Relaxed structures: LuF3

Films of LuF3 with (10-10) faces were cut to different thicknesses. Each has the bulk's composition, and bare surfaces. The in-plane lattice was held at the bulk's, and all atoms relaxed.

The (10-10) surface of LuF3 (P-3m1), 6.7 Å film, relaxed in PBEsol (GPAW):
8
Lattice="3.8627 0 0 0 4.2672 0 0 0 18.5834" pbc="T T F"
F 0 2.243 6.597
F 1.931 4.245 7.259
Lu 1.931 2.098 7.62
F 0 1.442 8.926
F 1.931 2.826 9.658
Lu 0 2.169 10.963
F 0 0.022 11.324
F 1.931 2.024 11.987

The (10-10) surface of LuF3 (P-3m1), 10.1 Å film, relaxed in PBEsol (GPAW):
12
Lattice="3.8627 0 0 0 4.2672 0 0 0 21.9334" pbc="T T F"
F 0 2.22 6.512
F 1.931 4.21 7.372
Lu 1.931 2.074 7.615
F 0 1.558 8.81
F 1.931 2.618 9.816
F 0 0 10.967
Lu 0 2.134 10.967
F 1.931 1.65 12.117
F 0 2.709 13.123
Lu 1.931 2.193 14.319
F 1.931 0.057 14.561
F 0 2.047 15.422

The (10-10) surface of LuF3 (P-3m1), 13.4 Å film, relaxed in PBEsol (GPAW):
16
Lattice="3.8627 0 0 0 4.2672 0 0 0 25.2834" pbc="T T F"
F 0 2.283 6.569
F 1.931 0.014 7.27
Lu 1.931 2.136 7.612
F 0 1.514 8.886
F 1.931 2.841 9.688
Lu 0 2.237 10.952
F 0 0.08 11.219
F 1.931 1.926 11.962
F 0 2.341 13.322
F 1.931 4.187 14.064
Lu 1.931 2.03 14.332
F 0 1.426 15.596
F 1.931 2.754 16.397
Lu 0 2.131 17.672
F 0 4.253 18.014
F 1.931 1.985 18.714
